Relaxed structures: SbSI

In SbSI, one S atom in 12 was replaced by N or As. All runs used one cell of 36 atoms, in which the atoms and the lattice relaxed.

SbSI (C2/m), relaxed in r2SCAN+D3(BJ)-ATM:
{"group": "C2/m", "cell": {"a": 12.763, "b": 4.08, "c": 8.958, "beta": 127.39}, "sites": [["I", "4i", 0.078, 0.5, 0.8519], ["S", "4i", 0.179, 0, 0.5764], ["Sb", "4i", 0.1477, 0, 0.2759]]}

N substituting for S in SbSI (C2/m), 1 in 12, relaxed in r2SCAN+D3(BJ):
36
Lattice="-7.1193 6.0328 -0.0604 7.1193 6.0328 0.0604 -1.6818 0 -12.6691" pbc="T T T"
Sb -6.839 6.026 -12.597
Sb 0.286 4.022 -12.503
Sb 0.28 8.05 -12.537
S -5.604 4.022 -11.322
S -5.608 8.051 -11.31
S 1.511 6.026 -11.249
I -2.503 2.012 -10.713
I -2.503 6.032 -10.713
I -2.457 10.055 -10.739
I -0.142 4.022 -8.275
I -7.044 5.979 -8.341
I 0.075 8.098 -8.281
S -4.07 8.059 -7.786
S 3.049 6.017 -7.726
N -4.012 4.022 -7.196
Sb -2.956 2.285 -6.657
Sb -2.956 5.759 -6.657
Sb -2.816 10.055 -6.453
Sb 1.128 1.994 -6.187
Sb 1.128 6.05 -6.187
Sb 1.27 10.055 -6.207
S -4.759 6.086 -4.956
S 2.33 4.022 -4.909
S 2.36 7.99 -4.895
I -1.608 8.043 -4.5
I -1.576 4.022 -4.413
I 5.511 6.033 -4.44
I 0.775 2.007 -1.925
I 0.775 6.037 -1.925
I 0.801 10.055 -1.923
S 3.92 4.022 -1.358
S -3.187 6.037 -1.424
S 3.932 8.039 -1.364
Sb -1.957 4.022 -0.152
Sb 5.156 6.028 -0.083
Sb -1.963 8.048 -0.143

N substituting for S in SbSI (C2/m), 1 in 12, relaxed in rVV10:
36
Lattice="-7.2615 6.1183 -0.0834 7.2615 6.1183 0.0834 -1.7579 0 -12.4842" pbc="T T T"
Sb -6.999 6.107 -12.352
Sb 0.263 8.169 -12.269
Sb 0.265 4.079 -12.243
S -5.705 4.079 -11.092
S -5.717 8.164 -11.094
S 1.544 6.112 -11.011
I -2.515 10.197 -10.574
I -2.562 2.039 -10.538
I -2.562 6.119 -10.538
I -7.275 6.077 -8.268
I -0.196 4.079 -8.191
I -0.014 8.199 -8.185
S 3.062 6.102 -7.663
S -4.199 8.174 -7.746
N -4.131 4.079 -7.147
Sb -3.043 2.308 -6.638
Sb -3.043 5.85 -6.638
Sb -2.893 10.197 -6.421
Sb 1.276 10.197 -6.074
Sb 1.14 2.027 -6.034
Sb 1.14 6.131 -6.034
S 2.392 4.079 -4.761
S -4.847 6.183 -4.847
S 2.414 8.093 -4.764
I -1.642 8.134 -4.403
I -1.596 4.079 -4.314
I 5.619 6.143 -4.32
I 0.755 2.034 -1.896
I 0.755 6.124 -1.896
I 0.78 10.197 -1.9
S -3.287 6.117 -1.48
S 3.963 4.079 -1.394
S 3.975 8.159 -1.396
Sb -2.001 4.079 -0.229
Sb -2.009 8.163 -0.226
Sb 5.253 6.113 -0.142

As substituting for S in SbSI (C2/m), 1 in 12, relaxed in r2SCAN+D3(BJ):
36
Lattice="-7.1572 6.0791 -0.0351 7.1572 6.0791 0.0351 -1.6484 0 -12.7094" pbc="T T T"
Sb 0.347 4.053 -12.567
Sb -6.816 6.082 -12.623
Sb 0.341 8.102 -12.588
S -5.584 4.053 -11.357
S 1.578 6.079 -11.312
S -5.579 8.106 -11.347
I -2.421 2.018 -10.807
I -2.421 6.088 -10.807
I -2.449 10.132 -10.788
I 0.037 4.053 -8.272
I -7.215 6.091 -8.281
I -0.058 8.093 -8.246
As -4.124 4.053 -8.027
S 3.126 6.106 -7.685
S -4.032 8.078 -7.72
Sb -2.898 2.079 -6.58
Sb -2.898 6.027 -6.58
Sb -2.758 10.132 -6.353
Sb 1.151 2.019 -6.188
Sb 1.151 6.086 -6.188
Sb 1.153 10.132 -6.127
S -4.764 6.065 -4.953
S 2.366 4.053 -4.918
S 2.393 8.12 -4.918
I -1.58 4.053 -4.453
I -1.627 8.132 -4.376
I 5.53 6.052 -4.341
I 0.814 2.022 -1.931
I 0.814 6.083 -1.931
I 0.822 10.132 -1.924
S 3.946 4.053 -1.374
S -3.202 6.079 -1.413
S 3.955 8.105 -1.378
Sb -1.979 4.053 -0.156
Sb 5.183 6.072 -0.113
Sb -1.974 8.113 -0.148

As substituting for S in SbSI (C2/m), 1 in 12, relaxed in rVV10:
36
Lattice="-7.2878 6.1693 -0.061 7.2878 6.1693 0.061 -1.7254 0 -12.5443" pbc="T T T"
Sb -6.986 6.176 -12.423
Sb 0.302 8.219 -12.362
Sb 0.313 4.113 -12.322
S -5.711 4.113 -11.163
S 1.588 6.171 -11.088
S -5.7 8.224 -11.149
I -2.472 2.043 -10.651
I -2.472 6.183 -10.651
I -2.5 10.282 -10.635
I -0.036 4.113 -8.19
I -7.39 6.172 -8.217
I -0.102 8.223 -8.156
As -4.255 4.113 -8.011
S -4.157 8.227 -7.695
S 3.131 6.168 -7.634
Sb -2.965 2.085 -6.566
Sb -2.965 6.141 -6.566
Sb -2.846 10.282 -6.327
Sb 1.154 2.053 -6.045
Sb 1.154 6.173 -6.045
Sb 1.173 10.282 -5.971
S -4.835 6.172 -4.852
S 2.406 4.113 -4.772
S 2.453 8.223 -4.791
I -1.615 4.113 -4.389
I -1.643 8.244 -4.284
I 5.645 6.151 -4.223
I 0.787 2.056 -1.916
I 0.787 6.17 -1.916
I 0.8 10.282 -1.914
S -3.292 6.168 -1.47
S 3.982 4.113 -1.398
S 3.996 8.227 -1.409
Sb -2.028 4.113 -0.223
Sb 5.266 6.16 -0.154
Sb -2.021 8.235 -0.215

As substituting for S in SbSI (C2/m), 1 in 12, relaxed in r2SCAN+D3(BJ)-ATM:
36
Lattice="-7.1723 6.0871 -0.0305 7.1723 6.0871 0.0305 -1.6434 0 -12.7844" pbc="T T T"
Sb 0.358 4.058 -12.652
Sb -6.82 6.09 -12.704
Sb 0.352 8.113 -12.674
S -5.593 4.058 -11.431
S 1.584 6.087 -11.391
S -5.588 8.116 -11.422
I -2.422 2.02 -10.873
I -2.422 6.096 -10.873
I -2.447 10.145 -10.858
I 0.052 4.058 -8.316
I -7.216 6.098 -8.317
I -0.044 8.105 -8.286
As -4.135 4.058 -8.063
S -4.037 8.091 -7.754
S 3.136 6.112 -7.724
Sb -2.904 2.079 -6.622
Sb -2.904 6.037 -6.622
Sb -2.76 10.145 -6.37
Sb 1.159 2.022 -6.232
Sb 1.159 6.094 -6.232
Sb 1.164 10.145 -6.16
S 2.371 4.058 -4.955
S -4.766 6.073 -4.99
S 2.407 8.13 -4.96
I -1.585 4.058 -4.493
I 5.542 6.062 -4.373
I -1.63 8.141 -4.404
I 0.82 2.026 -1.938
I 0.82 6.091 -1.938
I 0.827 10.145 -1.933
S 3.958 4.058 -1.375
S -3.206 6.086 -1.41
S 3.966 8.117 -1.38
Sb -1.987 4.058 -0.146
Sb 5.19 6.08 -0.108
Sb -1.982 8.123 -0.138
